InBiS3 (C2/m)

InBiS3 was modelled from InSbS3 (C2/m) by replacing Sb by Bi.

Our DFT code relaxed the cell in r2SCAN+D3(BJ), with our DFT code's soft PAW datasets, plane waves to 500 eV, Gaussian smearing of 0.02 eV. A copy was also relaxed with the hybrid HSE06+D3(BJ) (our DFT code) and rVV10 (our DFT code).

Computing times, on virtual CPUs of a shared AMD EPYC server
Method | k-points | One run
r2SCAN+D3(BJ) (our DFT code) | 6×4×6 | 77 s on 1 CPU
r2SCAN+D3(BJ) (VASP) | 6×4×6 | not given
rVV10 (our DFT code) | 6×4×6 | 52 s on 1 CPU
r2SCAN+D4 (VASP) | 6×4×6 | not given
TASK (GPAW) | 6×4×6 | not given
sX-LDA (VASP) | 3×2×3 | not given
HSE06+D3(BJ) (our DFT code) | 4×3×4 | 55 s on 2 CPUs
One run is the wall time to compute the 10-atom cell from scratch, at fixed geometry with those k-points, plus any analysis of its bands, orbitals and charges, which differs between methods. Semilocal runs correct the energies, forces and stresses of HSE06+D3(BJ) (our DFT code) for a coarse k-mesh, and a single run's time leaves them out.

A machine-learned potential finds that this structure, once disturbed, distorts and gains at least 51 meV per atom. Spin-orbit coupling is left out of the properties listed below, though the crystal holds Bi. The formation energy's elemental references include the S8 molecule. HSE06+D3(BJ) (our DFT code): In tests on layered crystals, this functional made a layer's own lattice about 1% too small, and put the layers about 3% too close. The HSE06+D3(BJ) k-mesh is coarse, which can put its gap about 0.05 eV off.

Monoclinic, C2/m (No. 12), with a = 18.908 Å, b = 4.008 Å, c = 6.644 Å, β = 93.2°
S 4i (0.0119, 0, 0.755), 4i (0.1752, 0, 0.400), 4i (0.3318, 0, 0.089)
In 4i (0.1045, 0, 0.058)
Bi 4i (0.4022, 0, 0.443)

Band gap (eV): r2SCAN+D3(BJ) gives 1.62, HSE06+D3(BJ) gives 2.05, rVV10 gives 1.11
Formation energy (eV/atom): r2SCAN+D3(BJ) gives −0.604, HSE06+D3(BJ) gives −0.583, rVV10 gives −0.518
Volume per atom (Å³): r2SCAN+D3(BJ) gives 25.14, HSE06+D3(BJ) gives 23.90, rVV10 gives 26.06
Harmonic-mean electron mass (m_e): r2SCAN+D3(BJ) gives 0.411, HSE06+D3(BJ) gives 0.351, rVV10 gives 0.382

In r2SCAN+D3(BJ) the gap is indirect; the valence edge is mainly S p; the conduction edge is mainly Bi p, In s and S p. TASK in the program GPAW disagrees on the harmonic-mean electron mass, giving 0.679 m_e.

A sample of this composition has been made, with a cell that fits Pnma (Ali et al., 2018).

At 0 K, r2SCAN+D3(BJ) finds a vibration that is very soft or unstable, though local-orbital LDA in the program SIESTA finds no imaginary vibration at the zone centre.